InMn3Al2O9 (Cmc21)

The starting structure is that of InMnO3 (Cmc21), with the In on one of its sites replaced by Al.

Method
VASP relaxed the atoms and the lattice in PBE+U, with PBE PAW potentials (O, Al, Mn_pv, In_d), a 520 eV cutoff, Gaussian smearing of 0.05 eV, U = 3.9 eV on Mn d and 5×5×2 k-points along the computed cell's own vectors. r2SCAN was run once at that geometry, with no U, from the same starting spins. The spins are collinear and spin–orbit coupling is left out, so no moment has an orbital part. An atom's moment is the part within a sphere round it, so the atoms' moments needn't add up to the cell's. In a test, such moments on V to Ni lay typically 0.2 to 0.4 μB from measured ordered moments. In a test, a search of spin orders like the one below ended with antiparallel spins for three in four known antiferromagnets, and with parallel ones for seven in eight ferromagnets.

Computing times, on virtual CPUs of a shared Intel Xeon server
Method | k-points | Work | Runs | Total CPU time
PBE+U (VASP) | 5×5×2 | 1 cell of 30 atoms, relaxed | 9 | 4.5 h
r2SCAN (VASP) | 5×5×2 | 1 cell of 30 atoms, fixed geometry | 1 | 95 min
A total includes any relaxation, mostly from another method's geometry, and further runs for band edges, spin states, other properties or references, whose cells and meshes can differ.

A machine-learned potential finds that the relaxed structure, once disturbed, distorts and gains about 20 meV per atom or more. The PBE+U formation energy is against the pure elements, each relaxed by the same method but with no U on Mn. It includes the fitted corrections of Wang et al. (2021) that the Materials Project uses: −0.687 eV for each O and −1.668 eV for each Mn. In a test on known compounds, such values lay typically 0.05 eV per atom from measured enthalpies, and over 0.18 in one case of ten. It doesn't show whether the crystal is stable against other compounds.

Structure
The crystal is orthorhombic (Cmc21). Its 30-atom cell in POSCAR format:
InMn3Al2O9
1.0
4.8935 -2.8654 0
4.8935 2.8654 0
0 0 11.5114
O Al Mn In
18 4 6 2
Direct
0.5078 0.4922 0.5355
0.4922 0.5078 0.0355
0.8391 0.8275 0.4979
0.1725 0.1609 0.4979
0.1609 0.1725 0.9979
0.8275 0.8391 0.9979
0.8425 0.1575 0.3376
0.1571 0.4986 0.3369
0.5014 0.8429 0.3369
0.1575 0.8425 0.8376
0.8429 0.5014 0.8369
0.4986 0.1571 0.8369
0.1177 0.8823 0.178
0.8784 0.5014 0.1774
0.4986 0.1216 0.1774
0.8823 0.1177 0.678
0.1216 0.4986 0.6774
0.5014 0.8784 0.6774
0.8316 0.8354 0.2603
0.1646 0.1684 0.2603
0.1684 0.1646 0.7603
0.8354 0.8316 0.7603
0.1595 0.4986 0.5074
0.5014 0.8405 0.5074
0.1557 0.8443 0.008
0.8443 0.1557 0.508
0.8405 0.5014 0.0074
0.4986 0.1595 0.0074
0.4987 0.5013 0.24
0.5013 0.4987 0.74

Spin moments in μB, in the same order of atoms:
PBE+U: 0.03 −0.03 0.00 0.00 0.00 0.00 0.04 −0.04 −0.04 −0.04 0.04 0.04 −0.04 0.04 0.04 0.04 −0.04 −0.04 0.00 0.00 0.00 0.00 3.76 3.76 3.64 −3.64 −3.76 −3.76 0.00 0.00
r2SCAN: 0.05 −0.05 0.02 0.02 −0.02 −0.02 0.03 −0.02 −0.02 −0.03 0.02 0.02 −0.03 0.02 0.02 0.03 −0.02 −0.02 0.00 0.00 0.00 0.00 3.58 3.58 3.41 −3.41 −3.58 −3.58 0.00 0.00

Results
Net spin moment of the 30-atom cell: PBE+U gives 0.00 μB, r2SCAN gives 0.00 μB
Formation energy: PBE+U gives −2.320 eV/atom
Volume: PBE+U gives 10.76 Å³ per atom

In PBE+U the state given has antiparallel spins that cancel, and a gap at the computed k-points. Its spins started with sizes of 5 μB on Mn. The crystal was first relaxed from a start with parallel spins, and two other patterns of signs were then tried at that geometry. The lower lay 51 meV per atom of Mn below the first state, so it was relaxed in its turn and is the one given. The first had parallel spins, with a net moment of 24.00 μB for this cell. An order that wasn't tried may lie lower. The relaxation kept the symmetry of the atoms and their starting spins. Any distortions of under 0.02 Å were then averaged out.